Al8PAs6Sb (Pmm2)

This crystal was modelled from In8PAs6Sb (Pmm2; itself made from In4PAs3 by substitution) by replacing In by Al.

How was it computed?
The geometry is from PBEsol (VASP, 450 eV cutoff) under symmetry constraints. Single-point runs followed with PBE+D3(BJ) (GPAW). Values from the machine-learned potential PET-OMAD-S follow a separate relaxation.

Computing times, on virtual CPUs of a shared server
Method | k-points | One run
PBEsol (VASP) | 3×3×5 | not given
PBE+D3(BJ) (GPAW) | 3×3×5 | 3.2 min on 2 CPUs
PET-OMAD-S | n/a | under 1 s on 1 CPU
One run is the wall time to compute the 16-atom cell from scratch, at fixed geometry with those k-points, plus any analysis of its bands, orbitals and charges, which differs between methods.

The formation energy's elemental references include orthorhombic P.

Where are the atoms?
Orthorhombic, Pmm2 (No. 25), with a = 8.089 Å, b = 8.093 Å, c = 5.701 Å
P 1c (1/2, 0, 0.250)
As 4i (0.248, 0.244, 0.750), 1a (0, 0, 0.249), 1b (0, 1/2, 0.251)
Al 2e (0.253, 0, 0.011), 2g (0, 0.246, 0.498), 2h (1/2, 0.232, 0.507), 2f (0.239, 1/2, 0.984)
Sb 1d (1/2, 1/2, 0.251)

What does the calculation predict?
Property | Method and value
Band gap (eV) | PBEsol gives 0.87, PBE+D3(BJ) gives 0.97
Formation energy (eV/atom) | PBEsol gives −0.393, PET-OMAD-S gives −0.395
Volume per atom (Å³) | PBEsol gives 23.33, PET-OMAD-S gives 23.27
Bulk modulus (GPa) | PET-OMAD-S gives 67
Harmonic-mean electron mass (m_e) | PBEsol gives 0.232

In PBEsol the valence edge is mainly As p and Sb p; the conduction edge is mainly As s and Al p. The tight-binding model GFN1-xTB has no result, as its cell changes shape by over a third as it relaxes.

What is known of its stability?
At 0 K, PET-OMAD-S finds no imaginary vibration in a supercell of 32 atoms.